Relaxed structures: Ba3MoO6

In Ba3MoO6, every O atom was replaced by S or Se. Each began in the structure of Ba3MoO6, and the atoms and the lattice relaxed within its symmetry.

Ba3MoS6 (C2/m), unstable to distortion according to a learned potential, relaxed in r2SCAN (VASP):
{"group": "C2/m", "cell": {"a": 12.204, "b": 7.116, "c": 7.631, "beta": 121.48}, "sites": [["Ba", "2a", 0, 0, 0], ["Ba", "4i", 0.2337, 0, 0.7205], ["Mo", "2d", 0, 0.5, 0.5], ["S", "4i", 0.2103, 0.5, 0.8085], ["S", "8j", 0.0651, 0.265, 0.349]]}
